Relaxed structures: HgZnSSe

In HgZnSSe, every Hg atom was replaced by Mg or Pb. Each began in the structure of HgZnSSe, and the atoms and the lattice relaxed within its symmetry.

HgZnSSe (R3m), relaxed in HSE06 (VASP):
{"group": "R3m", "cell": {"a": 4.086, "c": 61.052}, "sites": [["Hg", "3a", 0, 0, 0.1675], ["Hg", "3a", 0, 0, 0.3897], ["Hg", "3a", 0, 0, 0.558], ["S", "3a", 0, 0, 0.2088], ["S", "3a", 0, 0, 0.3196], ["S", "3a", 0, 0, 0.4312], ["Se", "3a", 0, 0, 0.0376], ["Se", "3a", 0, 0, 0.6014], ["Se", "3a", 0, 0, 0.8156], ["Zn", "3a", 0, 0, 0.2812], ["Zn", "3a", 0, 0, 0.7753], ["Zn", "3a", 0, 0, 0.9973]]}

HgZnSSe (R3m), relaxed in PBEsol (VASP):
{"group": "R3m", "cell": {"a": 4.042, "c": 60.694}, "sites": [["Hg", "3a", 0, 0, 0.1678], ["Hg", "3a", 0, 0, 0.3899], ["Hg", "3a", 0, 0, 0.5584], ["S", "3a", 0, 0, 0.2088], ["S", "3a", 0, 0, 0.3197], ["S", "3a", 0, 0, 0.4312], ["Se", "3a", 0, 0, 0.0372], ["Se", "3a", 0, 0, 0.6017], ["Se", "3a", 0, 0, 0.8151], ["Zn", "3a", 0, 0, 0.2815], ["Zn", "3a", 0, 0, 0.775], ["Zn", "3a", 0, 0, 0.9971]]}

HgZnSSe (R3m), relaxed in r2SCAN (VASP):
{"group": "R3m", "cell": {"a": 4.064, "c": 61.177}, "sites": [["Hg", "3a", 0, 0, 0.4414], ["Hg", "3a", 0, 0, 0.6101], ["Hg", "3a", 0, 0, 0.8323], ["S", "3a", 0, 0, 0.5688], ["S", "3a", 0, 0, 0.6804], ["S", "3a", 0, 0, 0.7913], ["Se", "3a", 0, 0, 0.185], ["Se", "3a", 0, 0, 0.3982], ["Se", "3a", 0, 0, 0.963], ["Zn", "3a", 0, 0, 0.0029], ["Zn", "3a", 0, 0, 0.2249], ["Zn", "3a", 0, 0, 0.7184]]}

MgZnSSe (R3m), relaxed in HSE06 (VASP):
{"group": "R3m", "cell": {"a": 4.008, "c": 59.328}, "sites": [["Mg", "3a", 0, 0, 0.4443], ["Mg", "3a", 0, 0, 0.6105], ["Mg", "3a", 0, 0, 0.8326], ["S", "3a", 0, 0, 0.5691], ["S", "3a", 0, 0, 0.6802], ["S", "3a", 0, 0, 0.7913], ["Se", "3a", 0, 0, 0.1823], ["Se", "3a", 0, 0, 0.4008], ["Se", "3a", 0, 0, 0.9601], ["Zn", "3a", 0, 0, 0.0017], ["Zn", "3a", 0, 0, 0.2238], ["Zn", "3a", 0, 0, 0.7197]]}

MgZnSSe (R3m), relaxed in PBEsol (VASP):
{"group": "R3m", "cell": {"a": 3.975, "c": 59.1}, "sites": [["Mg", "3a", 0, 0, 0.1674], ["Mg", "3a", 0, 0, 0.3895], ["Mg", "3a", 0, 0, 0.5561], ["S", "3a", 0, 0, 0.2088], ["S", "3a", 0, 0, 0.3199], ["S", "3a", 0, 0, 0.431], ["Se", "3a", 0, 0, 0.0393], ["Se", "3a", 0, 0, 0.5997], ["Se", "3a", 0, 0, 0.8171], ["Zn", "3a", 0, 0, 0.2807], ["Zn", "3a", 0, 0, 0.7759], ["Zn", "3a", 0, 0, 0.998]]}

MgZnSSe (R3m), relaxed in r2SCAN (VASP):
{"group": "R3m", "cell": {"a": 3.993, "c": 59.131}, "sites": [["Mg", "3a", 0, 0, 0.1674], ["Mg", "3a", 0, 0, 0.3895], ["Mg", "3a", 0, 0, 0.5559], ["S", "3a", 0, 0, 0.2087], ["S", "3a", 0, 0, 0.3199], ["S", "3a", 0, 0, 0.4309], ["Se", "3a", 0, 0, 0.0397], ["Se", "3a", 0, 0, 0.5994], ["Se", "3a", 0, 0, 0.8175], ["Zn", "3a", 0, 0, 0.2805], ["Zn", "3a", 0, 0, 0.776], ["Zn", "3a", 0, 0, 0.9982]]}

PbZnSSe (R3m), unstable to distortion according to a learned potential, relaxed in HSE06 (VASP):
{"group": "R3m", "cell": {"a": 3.997, "c": 73.379}, "sites": [["Pb", "3a", 0, 0, 0.4371], ["Pb", "3a", 0, 0, 0.6139], ["Pb", "3a", 0, 0, 0.8355], ["S", "3a", 0, 0, 0.5673], ["S", "3a", 0, 0, 0.6786], ["S", "3a", 0, 0, 0.7902], ["Se", "3a", 0, 0, 0.1905], ["Se", "3a", 0, 0, 0.3897], ["Se", "3a", 0, 0, 0.969], ["Zn", "3a", 0, 0, 0.0054], ["Zn", "3a", 0, 0, 0.2267], ["Zn", "3a", 0, 0, 0.7128]]}

PbZnSSe (R3m), unstable to distortion according to a learned potential, relaxed in PBEsol (VASP):
{"group": "R3m", "cell": {"a": 3.952, "c": 71.679}, "sites": [["Pb", "3a", 0, 0, 0.1652], ["Pb", "3a", 0, 0, 0.3869], ["Pb", "3a", 0, 0, 0.5632], ["S", "3a", 0, 0, 0.2092], ["S", "3a", 0, 0, 0.321], ["S", "3a", 0, 0, 0.4325], ["Se", "3a", 0, 0, 0.0308], ["Se", "3a", 0, 0, 0.6096], ["Se", "3a", 0, 0, 0.8092], ["Zn", "3a", 0, 0, 0.2872], ["Zn", "3a", 0, 0, 0.7735], ["Zn", "3a", 0, 0, 0.995]]}

PbZnSSe (R3m), unstable to distortion according to a learned potential, relaxed in r2SCAN (VASP):
{"group": "R3m", "cell": {"a": 3.976, "c": 73.015}, "sites": [["Pb", "3a", 0, 0, 0.4369], ["Pb", "3a", 0, 0, 0.6137], ["Pb", "3a", 0, 0, 0.8354], ["S", "3a", 0, 0, 0.5673], ["S", "3a", 0, 0, 0.6787], ["S", "3a", 0, 0, 0.7904], ["Se", "3a", 0, 0, 0.1909], ["Se", "3a", 0, 0, 0.3896], ["Se", "3a", 0, 0, 0.9693], ["Zn", "3a", 0, 0, 0.0052], ["Zn", "3a", 0, 0, 0.2266], ["Zn", "3a", 0, 0, 0.7125]]}

PbZnSSe (R3m), held on the lattice of HgZnSSe, relaxed in HSE06 (VASP):
{"group": "R3m", "cell": {"a": 4.087, "c": 61.049}, "sites": [["Pb", "3a", 0, 0, 0.1654], ["Pb", "3a", 0, 0, 0.3879], ["Pb", "3a", 0, 0, 0.5637], ["S", "3a", 0, 0, 0.2103], ["S", "3a", 0, 0, 0.3221], ["S", "3a", 0, 0, 0.4343], ["Se", "3a", 0, 0, 0.0319], ["Se", "3a", 0, 0, 0.6108], ["Se", "3a", 0, 0, 0.8092], ["Zn", "3a", 0, 0, 0.2848], ["Zn", "3a", 0, 0, 0.7702], ["Zn", "3a", 0, 0, 0.9927]]}

PbZnSSe (R3m), held on the lattice of HgZnSSe, relaxed in PBEsol (VASP):
{"group": "R3m", "cell": {"a": 4.042, "c": 60.694}, "sites": [["Pb", "3a", 0, 0, 0.1651], ["Pb", "3a", 0, 0, 0.3889], ["Pb", "3a", 0, 0, 0.5639], ["S", "3a", 0, 0, 0.2097], ["S", "3a", 0, 0, 0.3226], ["S", "3a", 0, 0, 0.4356], ["Se", "3a", 0, 0, 0.032], ["Se", "3a", 0, 0, 0.611], ["Se", "3a", 0, 0, 0.808], ["Zn", "3a", 0, 0, 0.2851], ["Zn", "3a", 0, 0, 0.7686], ["Zn", "3a", 0, 0, 0.9928]]}

PbZnSSe (R3m), held on the lattice of HgZnSSe, relaxed in r2SCAN (VASP):
{"group": "R3m", "cell": {"a": 4.064, "c": 61.178}, "sites": [["Pb", "3a", 0, 0, 0.436], ["Pb", "3a", 0, 0, 0.6118], ["Pb", "3a", 0, 0, 0.8345], ["S", "3a", 0, 0, 0.5655], ["S", "3a", 0, 0, 0.678], ["S", "3a", 0, 0, 0.7899], ["Se", "3a", 0, 0, 0.1912], ["Se", "3a", 0, 0, 0.389], ["Se", "3a", 0, 0, 0.9684], ["Zn", "3a", 0, 0, 0.0072], ["Zn", "3a", 0, 0, 0.23], ["Zn", "3a", 0, 0, 0.7152]]}
